Relaxed structures: Ca2Cu4PtGe3

One point defect at a time was put into Ca2Cu4PtGe3: Ge vacancy (4-fold site); Pt-on-Ge antisite (4-fold site). The perfect cell has 30 atoms. Its lattice was held, and the atoms relaxed.

Ca2Cu4PtGe3 (P-4m2), relaxed in r2SCAN:
{"group": "P-4m2", "cell": {"a": 4.098, "c": 10.216}, "sites": [["Ca", "2g", 0, 0.5, 0.7486], ["Cu", "1c", 0.5, 0.5, 0.5], ["Cu", "1d", 0, 0, 0.5], ["Cu", "2g", 0, 0.5, 0.1409], ["Ge", "1b", 0.5, 0.5, 0], ["Ge", "2g", 0, 0.5, 0.3717], ["Pt", "1a", 0, 0, 0]]}

Ca2Cu4PtGe3 (P-4m2), relaxed in PBEsol:
{"group": "P-4m2", "cell": {"a": 4.058, "c": 10.217}, "sites": [["Ca", "2g", 0, 0.5, 0.7481], ["Cu", "1c", 0.5, 0.5, 0.5], ["Cu", "1d", 0, 0, 0.5], ["Cu", "2g", 0, 0.5, 0.1423], ["Ge", "1b", 0.5, 0.5, 0], ["Ge", "2g", 0, 0.5, 0.3716], ["Pt", "1a", 0, 0, 0]]}

Ca2Cu4PtGe3 (P-4m2), relaxed in r2SCAN+SOC:
{"group": "P-4m2", "cell": {"a": 4.092, "c": 10.236}, "sites": [["Ca", "2g", 0, 0.5, 0.7485], ["Cu", "1c", 0.5, 0.5, 0.5], ["Cu", "1d", 0, 0, 0.5], ["Cu", "2g", 0, 0.5, 0.1409], ["Ge", "1b", 0.5, 0.5, 0], ["Ge", "2g", 0, 0.5, 0.3715], ["Pt", "1a", 0, 0, 0]]}

A neutral Ge vacancy (4-fold site) in Ca2Cu4PtGe3 (P-4m2), 30-atom cell, relaxed in r2SCAN:
{"group": "C222", "cell": {"a": 5.795, "b": 17.385, "c": 10.216}, "sites": [["Ca", "4k", 0.25, 0.25, 0.7408], ["Ca", "8l", 0.247, 0.4171, 0.2424], ["Cu", "2c", 0, 0.5, 0.5], ["Cu", "2d", 0, 0, 0.5], ["Cu", "4h", 0, 0.1603, 0.5], ["Cu", "4h", 0, 0.3388, 0.5], ["Cu", "4k", 0.25, 0.25, 0.1503], ["Cu", "8l", 0.2446, 0.087, 0.8657], ["Ge", "4g", 0, 0.1716, 0], ["Ge", "4k", 0.25, 0.25, 0.3812], ["Ge", "8l", 0.2482, 0.4193, 0.6348], ["Pt", "2a", 0, 0, 0], ["Pt", "4g", 0, 0.3286, 0]]}

A neutral Ge vacancy (4-fold site) in Ca2Cu4PtGe3 (P-4m2), 30-atom cell, relaxed in PBEsol:
{"group": "C222", "cell": {"a": 5.739, "b": 17.217, "c": 10.217}, "sites": [["Ca", "4k", 0.25, 0.25, 0.74], ["Ca", "8l", 0.2475, 0.4171, 0.2421], ["Cu", "2c", 0, 0.5, 0.5], ["Cu", "2d", 0, 0, 0.5], ["Cu", "4h", 0, 0.1593, 0.5], ["Cu", "4h", 0, 0.3399, 0.5], ["Cu", "4k", 0.25, 0.25, 0.1535], ["Cu", "8l", 0.2476, 0.0865, 0.8657], ["Ge", "4g", 0, 0.1719, 0], ["Ge", "4k", 0.25, 0.25, 0.3828], ["Ge", "8l", 0.2484, 0.4196, 0.6359], ["Pt", "2a", 0, 0, 0], ["Pt", "4g", 0, 0.3273, 0]]}

A neutral Ge vacancy (4-fold site) in Ca2Cu4PtGe3 (P-4m2), 30-atom cell, relaxed in r2SCAN+SOC:
{"group": "C222", "cell": {"a": 5.786, "b": 17.359, "c": 10.236}, "sites": [["Ca", "4k", 0.25, 0.25, 0.7408], ["Ca", "8l", 0.2472, 0.4171, 0.2425], ["Cu", "2c", 0, 0.5, 0.5], ["Cu", "2d", 0, 0, 0.5], ["Cu", "4h", 0, 0.1603, 0.5], ["Cu", "4h", 0, 0.3388, 0.5], ["Cu", "4k", 0.25, 0.25, 0.1505], ["Cu", "8l", 0.2455, 0.0868, 0.866], ["Ge", "4g", 0, 0.1715, 0], ["Ge", "4k", 0.25, 0.25, 0.381], ["Ge", "8l", 0.2482, 0.4193, 0.6351], ["Pt", "2a", 0, 0, 0], ["Pt", "4g", 0, 0.3283, 0]]}

A neutral Pt-on-Ge antisite (4-fold site) in Ca2Cu4PtGe3 (P-4m2), 30-atom cell, relaxed in r2SCAN:
{"group": "C222", "cell": {"a": 5.795, "b": 17.385, "c": 10.216}, "sites": [["Ca", "4k", 0.25, 0.25, 0.7504], ["Ca", "8l", 0.2436, 0.4181, 0.2486], ["Cu", "2c", 0, 0.5, 0.5], ["Cu", "2d", 0, 0, 0.5], ["Cu", "4h", 0, 0.1686, 0.5], ["Cu", "4h", 0, 0.3318, 0.5], ["Cu", "4k", 0.25, 0.25, 0.1362], ["Cu", "8l", 0.2377, 0.0851, 0.8546], ["Ge", "4g", 0, 0.1676, 0], ["Ge", "4k", 0.25, 0.25, 0.3679], ["Ge", "8l", 0.2482, 0.0842, 0.6261], ["Pt", "2a", 0, 0, 0], ["Pt", "2b", 0, 0.5, 0], ["Pt", "4g", 0, 0.3388, 0]]}

A neutral Pt-on-Ge antisite (4-fold site) in Ca2Cu4PtGe3 (P-4m2), 30-atom cell, relaxed in PBEsol:
{"group": "C222", "cell": {"a": 5.739, "b": 17.217, "c": 10.217}, "sites": [["Ca", "4k", 0.25, 0.25, 0.7509], ["Ca", "8l", 0.2433, 0.4183, 0.2488], ["Cu", "2c", 0, 0.5, 0.5], ["Cu", "2d", 0, 0, 0.5], ["Cu", "4h", 0, 0.169, 0.5], ["Cu", "4h", 0, 0.3314, 0.5], ["Cu", "4k", 0.25, 0.25, 0.1371], ["Cu", "8l", 0.2385, 0.0848, 0.8531], ["Ge", "4g", 0, 0.1673, 0], ["Ge", "4k", 0.25, 0.25, 0.3669], ["Ge", "8l", 0.2481, 0.0844, 0.6259], ["Pt", "2a", 0, 0, 0], ["Pt", "2b", 0, 0.5, 0], ["Pt", "4g", 0, 0.3388, 0]]}

A neutral Pt-on-Ge antisite (4-fold site) in Ca2Cu4PtGe3 (P-4m2), 30-atom cell, relaxed in r2SCAN+SOC:
{"group": "C222", "cell": {"a": 5.786, "b": 17.359, "c": 10.236}, "sites": [["Ca", "4k", 0.25, 0.25, 0.7518], ["Ca", "8l", 0.2438, 0.4181, 0.2495], ["Cu", "2c", 0, 0.5, 0.5], ["Cu", "2d", 0, 0, 0.5], ["Cu", "4h", 0, 0.1693, 0.5], ["Cu", "4h", 0, 0.331, 0.5], ["Cu", "4k", 0.25, 0.25, 0.1342], ["Cu", "8l", 0.2388, 0.0845, 0.8536], ["Ge", "4g", 0, 0.1658, 0], ["Ge", "4k", 0.25, 0.25, 0.3662], ["Ge", "8l", 0.2482, 0.0845, 0.6255], ["Pt", "2a", 0, 0, 0], ["Pt", "2b", 0, 0.5, 0], ["Pt", "4g", 0, 0.3397, 0]]}
